Relaxed structures: Na3B20

One point defect at a time was put into Na3B20: B vacancy (site 2 of 6); B vacancy (site 4 of 6). The perfect cell has 46 atoms. Its lattice was held, and the atoms relaxed.

Na3B20 (Cmmm), relaxed in r2SCAN:
{"group": "Cmmm", "cell": {"a": 5.673, "b": 18.626, "c": 4.129}, "sites": [["B", "4j", 0, 0.2559, 0.5], ["B", "4l", 0, 0.5, 0.2012], ["B", "8n", 0, 0.174, 0.208], ["B", "8q", 0.15, 0.1153, 0.5], ["B", "8q", 0.1558, 0.4531, 0.5], ["B", "8q", 0.2289, 0.2024, 0.5], ["Na", "2a", 0, 0, 0], ["Na", "4i", 0, 0.3639, 0]]}

Na3B20 (Cmmm), relaxed in PBEsol:
{"group": "Cmmm", "cell": {"a": 5.674, "b": 18.618, "c": 4.123}, "sites": [["B", "4j", 0, 0.2559, 0.5], ["B", "4l", 0, 0.5, 0.2012], ["B", "8n", 0, 0.1742, 0.2083], ["B", "8q", 0.1499, 0.1154, 0.5], ["B", "8q", 0.1558, 0.453, 0.5], ["B", "8q", 0.2292, 0.2024, 0.5], ["Na", "2a", 0, 0, 0], ["Na", "4i", 0, 0.3641, 0]]}

Na3B20 (Cmmm), relaxed in r2SCAN+D3(BJ)-ATM:
{"group": "Cmmm", "cell": {"a": 5.658, "b": 18.578, "c": 4.117}, "sites": [["B", "4j", 0, 0.2559, 0.5], ["B", "4l", 0, 0.5, 0.201], ["B", "8n", 0, 0.174, 0.2078], ["B", "8q", 0.1501, 0.1153, 0.5], ["B", "8q", 0.156, 0.4531, 0.5], ["B", "8q", 0.2291, 0.2024, 0.5], ["Na", "2a", 0, 0, 0], ["Na", "4i", 0, 0.3637, 0]]}

A neutral B vacancy (site 2 of 6) in Na3B20 (Cmmm), 46-atom cell, relaxed in r2SCAN:
{"group": "C2", "cell": {"a": 11.345, "b": 8.258, "c": 9.735, "beta": 106.94}, "sites": [["B", "2a", 0, 0.3647, 0], ["B", "2a", 0, 0.6405, 0], ["B", "2a", 0, 0.855, 0], ["B", "4c", 0.0337, 0.0024, 0.5958], ["B", "4c", 0.0341, 0.5004, 0.5956], ["B", "4c", 0.0565, 0.4974, 0.9036], ["B", "4c", 0.0676, 0.9938, 0.9135], ["B", "4c", 0.1047, 0.4972, 0.0962], ["B", "4c", 0.111, 0.9937, 0.0868], ["B", "4c", 0.1167, 0.0031, 0.7682], ["B", "4c", 0.1183, 0.5004, 0.7675], ["B", "4c", 0.1222, 0.0032, 0.4894], ["B", "4c", 0.1222, 0.5011, 0.4884], ["B", "4c", 0.1612, 0.856, 0.6503], ["B", "4c", 0.1617, 0.6473, 0.651], ["B", "4c", 0.1639, 0.3558, 0.6506], ["B", "4c", 0.164, 0.1474, 0.6518], ["B", "4c", 0.2327, 0.0031, 0.2322], ["B", "4c", 0.2345, 0.5003, 0.2321], ["B", "4c", 0.2359, 0.0018, 0.4047], ["B", "4c", 0.2362, 0.501, 0.4038], ["Na", "4c", 0.0684, 0.7542, 0.2744], ["Na", "4c", 0.0691, 0.2481, 0.2759], ["Na", "4c", 0.248, 0.2375, 0.0001]]}

A neutral B vacancy (site 2 of 6) in Na3B20 (Cmmm), 46-atom cell, relaxed in PBEsol:
{"group": "C2", "cell": {"a": 11.349, "b": 8.247, "c": 9.732, "beta": 106.95}, "sites": [["B", "2a", 0, 0.3607, 0], ["B", "2a", 0, 0.641, 0], ["B", "2a", 0, 0.8558, 0], ["B", "4c", 0.0335, 0.0028, 0.5958], ["B", "4c", 0.034, 0.5001, 0.5957], ["B", "4c", 0.0562, 0.4964, 0.9039], ["B", "4c", 0.0668, 0.9948, 0.9129], ["B", "4c", 0.1043, 0.4962, 0.0959], ["B", "4c", 0.1103, 0.9951, 0.0874], ["B", "4c", 0.1168, 0.0035, 0.7682], ["B", "4c", 0.1184, 0.5003, 0.7678], ["B", "4c", 0.1222, 0.501, 0.4884], ["B", "4c", 0.1223, 0.0036, 0.4894], ["B", "4c", 0.161, 0.8563, 0.65], ["B", "4c", 0.1614, 0.6472, 0.6506], ["B", "4c", 0.1641, 0.356, 0.6506], ["B", "4c", 0.1641, 0.1474, 0.6517], ["B", "4c", 0.2327, 0.0037, 0.2322], ["B", "4c", 0.2345, 0.5, 0.2318], ["B", "4c", 0.2358, 0.002, 0.4048], ["B", "4c", 0.236, 0.501, 0.4037], ["Na", "4c", 0.0684, 0.7538, 0.2743], ["Na", "4c", 0.0692, 0.2483, 0.2761], ["Na", "4c", 0.2479, 0.2373, 0.9999]]}

A neutral B vacancy (site 2 of 6) in Na3B20 (Cmmm), 46-atom cell, relaxed in r2SCAN+D3(BJ)-ATM:
{"group": "C2", "cell": {"a": 11.316, "b": 8.234, "c": 9.71, "beta": 106.94}, "sites": [["B", "2a", 0, 0.3626, 0], ["B", "2a", 0, 0.6404, 0], ["B", "2a", 0, 0.8551, 0], ["B", "4c", 0.0335, 0.0027, 0.5959], ["B", "4c", 0.034, 0.5002, 0.5957], ["B", "4c", 0.0565, 0.4966, 0.9037], ["B", "4c", 0.0675, 0.9943, 0.9134], ["B", "4c", 0.1047, 0.4964, 0.0961], ["B", "4c", 0.1109, 0.9946, 0.0869], ["B", "4c", 0.1167, 0.0033, 0.7683], ["B", "4c", 0.1183, 0.5003, 0.7677], ["B", "4c", 0.1222, 0.501, 0.4883], ["B", "4c", 0.1222, 0.0035, 0.4893], ["B", "4c", 0.161, 0.856, 0.6502], ["B", "4c", 0.1615, 0.6474, 0.6509], ["B", "4c", 0.1642, 0.1476, 0.652], ["B", "4c", 0.1642, 0.3558, 0.6508], ["B", "4c", 0.2326, 0.0036, 0.2321], ["B", "4c", 0.2344, 0.5, 0.2319], ["B", "4c", 0.2358, 0.0019, 0.4047], ["B", "4c", 0.236, 0.5009, 0.4037], ["Na", "4c", 0.0684, 0.7541, 0.2746], ["Na", "4c", 0.0693, 0.2482, 0.2764], ["Na", "4c", 0.2483, 0.2378, 0.9999]]}

A neutral B vacancy (site 4 of 6) in Na3B20 (Cmmm), 46-atom cell, relaxed in r2SCAN:
45
Lattice="5.6726 0 4.1291 -5.6726 0 4.1291 2.8363 -9.3131 0" pbc="T T T"
B 2.805 -6.017 0.88
B -0.017 -3.24 0.859
B 4.946 -8.594 2.065
B 0.949 -8.448 2.065
B 2.027 -7.16 2.065
B 4.107 -5.603 2.065
B 1.528 -5.516 2.065
B 0 -4.775 2.065
B 2.85 -4.561 2.065
B -1.311 -3.766 2.065
B 1.284 -3.766 2.065
B -0.837 -2.152 2.065
B 0.846 -2.179 2.065
B -1.935 -0.879 2.065
B 1.916 -0.905 2.065
B 2.805 -6.017 3.25
B 5.686 -9.312 3.347
B -0.017 -3.24 3.27
B -2.818 -0.006 3.273
Na 0.007 -6.735 4.101
Na -2.845 -2.573 4.115
Na 2.828 -2.573 4.143
Na 5.679 -6.735 4.157
Na -0.007 -0.017 4.18
B 0.014 -9.312 4.911
B 2.845 -6.076 4.983
B -0.032 -3.224 4.985
B 2.855 -0.006 4.985
B 0.925 -8.407 6.194
B 4.825 -8.425 6.194
B 3.701 -7.157 6.194
B 2.015 -7.147 6.194
B 1.53 -5.543 6.194
B 4.119 -5.542 6.194
B -0.058 -4.806 6.194
B 2.825 -4.526 6.194
B 1.267 -3.775 6.194
B -1.32 -3.732 6.194
B -0.871 -2.132 6.194
B 0.82 -2.138 6.194
B 1.974 -0.877 6.194
B -1.999 -0.813 6.194
B 2.845 -6.076 7.404
B -0.032 -3.224 7.403
Na -0.007 -0.017 8.207

A neutral B vacancy (site 4 of 6) in Na3B20 (Cmmm), 46-atom cell, relaxed in PBEsol:
45
Lattice="5.6743 -0.0001 4.1235 -5.6743 0.0001 4.1235 2.8373 -9.309 0" pbc="T T T"
B 2.809 -6.013 0.875
B -0.013 -3.245 0.859
B 4.924 -8.565 2.062
B 0.95 -8.445 2.062
B 2.034 -7.164 2.062
B 4.117 -5.61 2.062
B 1.532 -5.525 2.062
B 0.003 -4.777 2.062
B 2.857 -4.567 2.062
B -1.31 -3.766 2.062
B 1.293 -3.77 2.062
B -0.835 -2.154 2.062
B 0.849 -2.18 2.062
B -1.937 -0.883 2.062
B 1.912 -0.896 2.062
B 2.809 -6.013 3.249
B 5.68 -9.301 3.339
B -0.013 -3.245 3.265
B -2.82 -0.005 3.27
Na 0.004 -6.733 4.095
Na -2.845 -2.565 4.112
Na 2.829 -2.566 4.135
Na 5.679 -6.733 4.152
Na -0.012 -0.015 4.176
B 0.006 -9.301 4.908
B 2.846 -6.071 4.979
B -0.031 -3.226 4.98
B 2.855 -0.005 4.977
B 0.915 -8.398 6.185
B 4.826 -8.421 6.185
B 3.7 -7.155 6.185
B 2.015 -7.145 6.185
B 1.529 -5.54 6.185
B 4.125 -5.541 6.185
B -0.052 -4.801 6.185
B 2.828 -4.525 6.185
B 1.273 -3.77 6.185
B -1.32 -3.735 6.185
B -0.872 -2.131 6.185
B 0.819 -2.136 6.185
B 1.973 -0.878 6.185
B -2.004 -0.811 6.185
B 2.846 -6.071 7.391
B -0.031 -3.226 7.39
Na -0.012 -0.015 8.195

A neutral B vacancy (site 4 of 6) in Na3B20 (Cmmm), 46-atom cell, relaxed in r2SCAN+D3(BJ)-ATM:
45
Lattice="5.6579 0 4.1168 -5.6579 0 4.1168 2.8289 -9.2892 0" pbc="T T T"
B 2.801 -6.004 0.875
B -0.016 -3.233 0.855
B 4.923 -8.562 2.058
B 0.95 -8.428 2.058
B 2.027 -7.146 2.058
B 4.1 -5.595 2.058
B 1.526 -5.506 2.058
B 0.002 -4.765 2.058
B 2.845 -4.551 2.058
B -1.308 -3.757 2.058
B 1.285 -3.758 2.058
B 0.845 -2.173 2.058
B -0.835 -2.147 2.058
B -1.93 -0.879 2.058
B 1.906 -0.898 2.058
B 2.801 -6.004 3.242
B 5.667 -9.284 3.337
B -0.016 -3.233 3.261
B -2.811 -0.005 3.265
Na 0.008 -6.714 4.088
Na 5.666 -6.714 4.145
Na -2.838 -2.567 4.104
Na 2.82 -2.567 4.129
Na -0.008 -0.018 4.168
B 0.009 -9.284 4.897
B 2.838 -6.062 4.968
B -0.032 -3.216 4.97
B 2.846 -0.005 4.969
B 0.918 -8.382 6.175
B 4.812 -8.403 6.175
B 2.009 -7.13 6.175
B 3.691 -7.14 6.175
B 1.526 -5.529 6.175
B 4.11 -5.529 6.175
B -0.057 -4.794 6.175
B 2.818 -4.513 6.175
B 1.266 -3.763 6.175
B -1.318 -3.723 6.175
B -0.871 -2.124 6.175
B 0.816 -2.13 6.175
B 1.968 -0.875 6.175
B -1.997 -0.808 6.175
B 2.838 -6.062 7.382
B -0.032 -3.216 7.381
Na -0.008 -0.018 8.182
